Relaxed structures: WAlO4

In WAlO4, a fraction x of the Al atoms was replaced by In. Every composition used one cell of 24 atoms with 4 of these sites, and the atoms and the lattice relaxed.

W4Al3InO16 (P-1), relaxed in PBEsol (VASP):
{"group": "P-1", "cell": {"a": 6.013, "b": 7.131, "c": 7.183, "alpha": 79.56, "beta": 65.52, "gamma": 65.62}, "sites": [["Al", "1a", 0, 0, 0], ["Al", "1e", 0.5, 0.5, 0], ["Al", "1h", 0.5, 0.5, 0.5], ["In", "1f", 0.5, 0, 0.5], ["O", "2i", 0.1182, 0.0023, 0.7104], ["O", "2i", 0.1533, 0.1943, 0.9875], ["O", "2i", 0.1568, 0.4938, 0.1974], ["O", "2i", 0.1647, 0.695, 0.497], ["O", "2i", 0.3238, 0.0122, 0.2935], ["O", "2i", 0.3417, 0.5023, 0.809], ["O", "2i", 0.3425, 0.3209, 0.5044], ["O", "2i", 0.3537, 0.803, 0.9948], ["W", "1b", 0, 0, 0.5], ["W", "1c", 0, 0.5, 0], ["W", "1d", 0.5, 0, 0], ["W", "1g", 0, 0.5, 0.5]]}

W2AlInO8 (C2/c), relaxed in PBEsol (VASP):
{"group": "C2/c", "cell": {"a": 13.129, "b": 6.159, "c": 9.274, "beta": 134.73}, "sites": [["Al", "4a", 0, 0, 0], ["In", "4d", 0.25, 0.25, 0.5], ["O", "8f", 0.0823, 0.247, 0.4869], ["O", "8f", 0.1023, 0.2442, 0.0092], ["O", "8f", 0.1443, 0.4753, 0.7938], ["O", "8f", 0.1484, 0.0281, 0.7942], ["W", "4b", 0, 0.5, 0], ["W", "4c", 0.25, 0.25, 0]]}

W4AlIn3O16 (P-1), relaxed in PBEsol (VASP):
{"group": "P-1", "cell": {"a": 6.327, "b": 7.334, "c": 7.353, "alpha": 78.69, "beta": 64.77, "gamma": 64.81}, "sites": [["Al", "1b", 0, 0, 0.5], ["In", "1a", 0, 0, 0], ["In", "1c", 0, 0.5, 0], ["In", "1h", 0.5, 0.5, 0.5], ["O", "2i", 0.1149, 0.7051, 0.5065], ["O", "2i", 0.1719, 0.504, 0.2058], ["O", "2i", 0.1722, 0.9825, 0.6728], ["O", "2i", 0.1817, 0.1871, 0.995], ["O", "2i", 0.3211, 0.2945, 0.5106], ["O", "2i", 0.3526, 0.9954, 0.3015], ["O", "2i", 0.3565, 0.5183, 0.8113], ["O", "2i", 0.3789, 0.794, 0.0013], ["W", "1d", 0.5, 0, 0], ["W", "1e", 0.5, 0.5, 0], ["W", "1f", 0.5, 0, 0.5], ["W", "1g", 0, 0.5, 0.5]]}

WInO4 (I41/a), relaxed in PBEsol (VASP):
{"group": "I4_1/a", "origin": 2, "cell": {"a": 9.471, "c": 6.495}, "sites": [["In", "8d", 0, 0, 0.5], ["O", "16f", 0.0839, 0.3994, 0.7742], ["O", "16f", 0.1072, 0.4009, 0.2205], ["W", "8c", 0, 0, 0]]}
